Relaxed structures: Ta2CN

In Ta2CN, one N atom in 8 was replaced by B, O or S. All runs used one cell of 32 atoms, in which the atoms and the lattice relaxed.

B substituting for N in Ta2CN (Cmc21), 1 in 8, relaxed in r2SCAN:
32
Lattice="-5.7368 0.0008 5.211 5.7368 0.0008 5.211 0 6.0065 -5.21" pbc="T T T"
C 0.003 5.238 -3.482
N -0.004 3.748 -0.873
Ta -1.442 2.248 -0.006
Ta 1.446 2.277 0.015
Ta -4.313 5.229 0.011
Ta -1.424 5.229 0.011
Ta 1.424 5.273 -0.013
Ta 4.313 5.273 -0.013
C -2.868 2.256 1.706
C 2.868 2.272 1.746
C -0.003 5.239 1.729
N 2.868 5.262 1.722
N 0 2.264 1.763
N -2.868 5.242 1.769
Ta -1.433 0.745 2.575
Ta 1.423 0.75 2.615
Ta -4.293 3.748 2.615
Ta -1.444 3.748 2.615
Ta 1.444 3.76 2.614
Ta 4.293 3.76 2.614
C 0.01 0.752 4.329
N 0.004 3.749 4.338
C 2.868 3.733 4.332
C -2.868 3.783 4.34
N 2.868 0.749 4.353
B -2.868 0.765 4.358
Ta 1.442 2.249 5.205
Ta -1.446 2.278 5.226
N 0 2.264 6.974
Ta 1.433 0.746 7.786
Ta -1.423 0.751 7.825
C -0.01 0.753 9.54

B substituting for N in Ta2CN (Cmc21), 1 in 8, relaxed in PBEsol:
32
Lattice="-5.7191 0.001 5.1798 5.7191 0.001 5.1798 0 5.9704 -5.1787" pbc="T T T"
C 0.004 5.207 -3.459
N -0.004 3.726 -0.866
Ta -1.437 2.235 -0.006
Ta 1.433 2.263 0.018
Ta -4.303 5.2 0.012
Ta -1.416 5.2 0.012
Ta 1.422 5.239 -0.012
Ta 4.297 5.239 -0.012
C -2.86 2.241 1.697
C 2.86 2.257 1.738
C -0.004 5.208 1.72
N 2.86 5.23 1.712
N 0.001 2.25 1.75
N -2.86 5.211 1.756
Ta -1.425 0.741 2.561
Ta 1.422 0.746 2.593
Ta -4.281 3.721 2.6
Ta -1.438 3.721 2.6
Ta 1.438 3.741 2.598
Ta 4.281 3.741 2.598
C 0.007 0.748 4.305
N 2.86 0.745 4.325
B -2.86 0.761 4.325
N 0.004 3.727 4.314
C 2.86 3.712 4.308
C -2.86 3.759 4.314
Ta 1.437 2.236 5.174
Ta -1.433 2.264 5.197
N -0.001 2.251 6.93
Ta 1.425 0.742 7.741
Ta -1.422 0.747 7.773
C -0.007 0.749 9.484

O substituting for N in Ta2CN (Cmc21), 1 in 8, relaxed in r2SCAN:
32
Lattice="-5.7486 -0.0003 5.1782 5.7486 -0.0003 5.1782 0 5.9681 -5.1785" pbc="T T T"
C 0 5.218 -3.465
N -0.001 3.725 -0.841
Ta -1.447 2.237 -0.001
Ta 1.424 2.262 0.013
Ta -4.339 5.205 0.013
Ta -1.409 5.205 0.013
Ta 1.43 5.223 -0.003
Ta 4.319 5.223 -0.003
C -2.874 2.228 1.726
N 0 2.246 1.734
C 2.874 2.228 1.703
N -2.874 5.23 1.727
C 0 5.218 1.713
N 2.874 5.235 1.75
Ta -1.408 0.742 2.562
Ta 1.432 0.747 2.587
Ta -4.301 3.727 2.588
Ta -1.448 3.727 2.588
Ta 1.447 3.731 2.59
Ta 4.302 3.731 2.59
O -2.874 0.737 4.329
N 2.874 0.737 4.325
C -0.014 0.751 4.304
C -2.874 3.718 4.301
N 0.001 3.725 4.337
C 2.874 3.747 4.304
Ta 1.447 2.237 5.177
Ta -1.424 2.261 5.191
N 0 2.246 6.912
Ta 1.408 0.741 7.74
Ta -1.432 0.746 7.765
C 0.014 0.75 9.482

O substituting for N in Ta2CN (Cmc21), 1 in 8, relaxed in PBEsol:
32
Lattice="-5.7247 -0.0002 5.1493 5.7247 -0.0002 5.1493 0 5.937 -5.1495" pbc="T T T"
C 0 5.19 -3.444
N -0.001 3.706 -0.838
Ta -1.439 2.225 -0.002
Ta 1.418 2.248 0.012
Ta -4.318 5.179 0.012
Ta -1.407 5.179 0.012
Ta 1.426 5.196 -0.003
Ta 4.299 5.196 -0.003
C -2.862 2.216 1.716
N 0 2.234 1.723
C 2.862 2.219 1.696
N -2.862 5.201 1.717
C 0 5.19 1.705
N 2.862 5.207 1.737
Ta -1.406 0.738 2.55
Ta 1.427 0.742 2.572
Ta -4.285 3.707 2.574
Ta -1.44 3.707 2.574
Ta 1.439 3.712 2.576
Ta 4.285 3.712 2.576
O -2.862 0.735 4.304
C -0.012 0.746 4.281
N 2.862 0.735 4.299
C -2.862 3.7 4.28
N 0.001 3.706 4.312
C 2.862 3.726 4.282
Ta 1.439 2.225 5.148
Ta -1.418 2.248 5.161
N 0 2.234 6.872
Ta -1.427 0.742 7.721
Ta 1.406 0.738 7.699
C 0.012 0.746 9.43

S substituting for N in Ta2CN (Cmc21), 1 in 8, relaxed in r2SCAN:
32
Lattice="-5.7947 0.0004 5.2209 5.7947 0.0004 5.2209 0 6.0221 -5.2205" pbc="T T T"
C -0.001 5.251 -3.478
N -0.002 3.76 -0.867
Ta -1.468 2.25 -0.016
Ta 1.452 5.282 -0.013
Ta 4.342 5.282 -0.013
Ta 1.394 2.342 0.054
Ta -4.416 5.188 0.05
Ta -1.378 5.188 0.05
C -2.897 2.267 1.718
C 2.897 2.267 1.74
C 0.001 5.251 1.743
N 2.897 5.281 1.739
N 0.001 2.275 1.764
N -2.897 5.25 1.767
Ta -1.381 0.754 2.507
Ta 1.453 0.75 2.62
Ta -4.328 3.756 2.621
Ta -1.466 3.756 2.621
Ta 1.463 3.769 2.616
Ta 4.332 3.769 2.616
C 0.021 0.759 4.337
C -2.897 3.774 4.339
C 2.897 3.761 4.335
S -2.897 0.75 4.354
N 2.897 0.746 4.353
N 0.002 3.76 4.354
Ta 1.468 2.251 5.205
Ta -1.394 2.342 5.275
N -0.001 2.276 6.985
Ta 1.381 0.754 7.728
Ta -1.453 0.751 7.841
C -0.021 0.759 9.558

S substituting for N in Ta2CN (Cmc21), 1 in 8, relaxed in PBEsol:
32
Lattice="-5.7703 0.0002 5.1906 5.7703 0.0002 5.1906 0 5.988 -5.1904" pbc="T T T"
C -0.001 5.219 -3.457
N -0.002 3.739 -0.865
Ta -1.46 2.239 -0.016
Ta -4.395 5.162 0.048
Ta -1.376 5.162 0.048
Ta 1.447 5.25 -0.013
Ta 4.323 5.25 -0.013
Ta 1.387 2.325 0.052
C -2.885 2.252 1.709
C 2.885 2.254 1.731
C 0.001 5.219 1.733
N 2.885 5.25 1.727
N 0.001 2.263 1.753
N -2.885 5.221 1.755
Ta -1.378 0.749 2.497
Ta 1.449 0.746 2.6
Ta -4.313 3.732 2.607
Ta -1.457 3.732 2.607
Ta 1.455 3.75 2.603
Ta 4.315 3.75 2.603
S -2.885 0.748 4.328
N 2.885 0.742 4.326
C 0.016 0.753 4.313
N 0.002 3.739 4.326
C 2.885 3.74 4.313
C -2.885 3.752 4.317
Ta 1.46 2.239 5.174
Ta -1.387 2.326 5.243
N -0.001 2.264 6.944
Ta 1.378 0.749 7.687
Ta -1.449 0.746 7.791
C -0.016 0.754 9.504
